Relaxed structures: Au2S

A uniaxial stress strained Au2S along [111]. Positive strain is tensile. The atoms and the rest of the lattice relaxed, so that the only stress is the imposed one.

Au2S (Pn-3m), -0.8% uniaxial strain along [111], relaxed in HSE06 (VASP):
{"group": "R-3m", "cell": {"a": 7.527, "c": 9.114}, "sites": [["Au", "3b", 0, 0, 0.5], ["Au", "9d", 0, 0.5, 0.5], ["S", "6c", 0, 0, 0.2482]]}

Au2S (Pn-3m), -0.8% uniaxial strain along [111], relaxed in PBEsol (Quantum ESPRESSO):
{"group": "R-3m", "cell": {"a": 7.442, "c": 9.008}, "sites": [["Au", "3b", 0, 0, 0.5], ["Au", "9d", 0, 0.5, 0.5], ["S", "6c", 0, 0, 0.2481]]}

Au2S (Pn-3m), -0.8% uniaxial strain along [111], relaxed in r2SCAN (VASP):
{"group": "R-3m", "cell": {"a": 7.489, "c": 9.065}, "sites": [["Au", "3b", 0, 0, 0.5], ["Au", "9d", 0, 0.5, 0.5], ["S", "6c", 0, 0, 0.2482]]}

Au2S (Pn-3m), +0.8% uniaxial strain along [111], relaxed in HSE06 (VASP):
{"group": "R-3m", "cell": {"a": 7.474, "c": 9.261}, "sites": [["Au", "3a", 0, 0, 0], ["Au", "9e", 0, 0.5, 0], ["S", "6c", 0, 0, 0.2483]]}

Au2S (Pn-3m), +0.8% uniaxial strain along [111], relaxed in PBEsol (Quantum ESPRESSO):
{"group": "R-3m", "cell": {"a": 7.386, "c": 9.153}, "sites": [["Au", "3a", 0, 0, 0], ["Au", "9e", 0, 0.5, 0], ["S", "6c", 0, 0, 0.2481]]}

Au2S (Pn-3m), +0.8% uniaxial strain along [111], relaxed in r2SCAN (VASP):
{"group": "R-3m", "cell": {"a": 7.434, "c": 9.212}, "sites": [["Au", "3a", 0, 0, 0], ["Au", "9e", 0, 0.5, 0], ["S", "6c", 0, 0, 0.2482]]}

Au2S (Pn-3m), +1.6% uniaxial strain along [111], relaxed in HSE06 (VASP):
{"group": "R-3m", "cell": {"a": 7.446, "c": 9.334}, "sites": [["Au", "3a", 0, 0, 0], ["Au", "9e", 0, 0.5, 0], ["S", "6c", 0, 0, 0.2465]]}

Au2S (Pn-3m), +1.6% uniaxial strain along [111], relaxed in PBEsol (Quantum ESPRESSO):
{"group": "R-3m", "cell": {"a": 7.357, "c": 9.226}, "sites": [["Au", "3a", 0, 0, 0], ["Au", "9e", 0, 0.5, 0], ["S", "6c", 0, 0, 0.2463]]}

Au2S (Pn-3m), +1.6% uniaxial strain along [111], relaxed in r2SCAN (VASP):
{"group": "R-3m", "cell": {"a": 7.405, "c": 9.285}, "sites": [["Au", "3a", 0, 0, 0], ["Au", "9e", 0, 0.5, 0], ["S", "6c", 0, 0, 0.2464]]}

Au2S (Pn-3m), +1.6% uniaxial strain along [111], other dimensions held, relaxed in HSE06 (VASP):
{"group": "R-3m", "cell": {"a": 7.501, "c": 9.334}, "sites": [["Au", "3a", 0, 0, 0], ["Au", "9e", 0, 0.5, 0], ["S", "6c", 0, 0, 0.2477]]}

Au2S (Pn-3m), +1.6% uniaxial strain along [111], other dimensions held, relaxed in PBEsol (Quantum ESPRESSO):
{"group": "R-3m", "cell": {"a": 7.414, "c": 9.226}, "sites": [["Au", "3a", 0, 0, 0], ["Au", "9e", 0, 0.5, 0], ["S", "6c", 0, 0, 0.2476]]}

Au2S (Pn-3m), +1.6% uniaxial strain along [111], other dimensions held, relaxed in r2SCAN (VASP):
{"group": "R-3m", "cell": {"a": 7.462, "c": 9.285}, "sites": [["Au", "3a", 0, 0, 0], ["Au", "9e", 0, 0.5, 0], ["S", "6c", 0, 0, 0.2476]]}
